Crystal record: V7BiO12 (Cm)

The starting structure is that of BiMn7O12 (Cm), with Mn replaced by V.

Method
VASP relaxed the atoms and the lattice in PBE+U, with PBE PAW potentials (O, V_pv, Bi), a 520 eV cutoff, Gaussian smearing of 0.05 eV, U = 3.25 eV on V d and 4×4×4 k-points along the computed cell's own vectors. r2SCAN was run once at that geometry, with no U, from the same starting spins. The spins are collinear and spin–orbit coupling is left out, so no moment has an orbital part. An atom's moment is the part within a sphere round it, so the atoms' moments needn't add up to the cell's. In a test, such moments on V to Ni lay typically 0.2 to 0.4 μB from measured ordered moments. In a test, a search of spin orders like the one below ended with antiparallel spins for three in four known antiferromagnets, and with parallel ones for seven in eight ferromagnets.

Computing times, on virtual CPUs of a shared server
Method | k-points | Work | Runs | Total CPU time
PBE+U (VASP) | 4×4×4 | 1 cell of 20 atoms, relaxed | 7 | 8 h
r2SCAN (VASP) | 4×4×4 | 1 cell of 20 atoms, fixed geometry | 1 | 72 min
A total includes any relaxation, mostly from another method's geometry, and further runs for band edges, spin states, other properties or references, whose cells and meshes can differ.

A machine-learned potential finds that the relaxed structure, once disturbed, distorts and gains about 25 meV per atom or more. The PBE+U formation energy is against the pure elements, each relaxed by the same method but with no U on V. It includes the fitted corrections of Wang et al. (2021) that the Materials Project uses: −0.687 eV for each O and −1.700 eV for each V. In a test on known compounds, such values lay typically 0.05 eV per atom from measured enthalpies, and over 0.18 in one case of ten. It doesn't show whether the crystal is stable against other compounds.

Results
Net spin moment of the 20-atom cell: PBE+U gives 14.00 μB, r2SCAN gives 14.00 μB
Formation energy: PBE+U gives −2.326 eV/atom
Volume: PBE+U gives 11.18 Å³ per atom

In PBE+U the state given has parallel spins, and a gap at the computed k-points. Its spins started with sizes of 3 μB on V. The crystal was first relaxed from a start with parallel spins, and two other patterns of signs were then tried at that geometry. The first state is the one given. The nearest other had antiparallel spins that don't cancel, with a net moment of 2.00 μB for this cell, and lay 6 meV per atom of V above it. So small a difference leaves the true order open. The relaxation kept the symmetry of the atoms and their starting spins. Any distortions of under 0.02 Å were then averaged out.

Structure
The crystal is monoclinic (Cm). Its 20-atom cell in JSON:
{"lattice_angstrom": [[5.4098, -3.8567, 0.0333], [5.4098, 3.8567, 0.0333], [-5.3631, 0.0, 5.3257]], "species": ["O", "O", "O", "O", "O", "O", "O", "O", "O", "O", "O", "O", "V", "V", "V", "V", "V", "V", "V", "Bi"], "fractional": [[0.1594, 0.1594, 0.8491], [0.7756, 0.7756, 0.431], [0.8266, 0.8266, 0.1181], [0.1728, 0.1728, 0.4769], [0.3375, 0.6787, 0.8084], [0.6787, 0.3375, 0.8084], [0.53, 0.8733, 0.699], [0.8733, 0.53, 0.699], [0.6969, 0.2888, 0.1565], [0.2888, 0.6969, 0.1565], [0.5083, 0.1405, 0.3273], [0.1405, 0.5083, 0.3273], [0.9861, 0.9861, 0.4894], [0.5185, 0.5185, 0.027], [0.5054, 0.5054, 0.5748], [0.4855, 0.0106, 0.0028], [0.0106, 0.4855, 0.0028], [0.494, 0.9979, 0.4939], [0.9979, 0.494, 0.4939], [0.9652, 0.9652, 0.0028]]}

Spin moments in μB, in the same order of atoms:
PBE+U: −0.03 −0.04 0.00 −0.02 −0.04 −0.04 −0.03 −0.03 −0.03 −0.03 −0.04 −0.04 2.01 1.98 1.92 1.90 1.90 1.91 1.91 0.02
r2SCAN: −0.04 −0.03 0.02 −0.01 −0.04 −0.04 −0.04 −0.04 −0.03 −0.03 −0.07 −0.07 2.08 2.00 1.89 1.82 1.82 1.88 1.88 0.04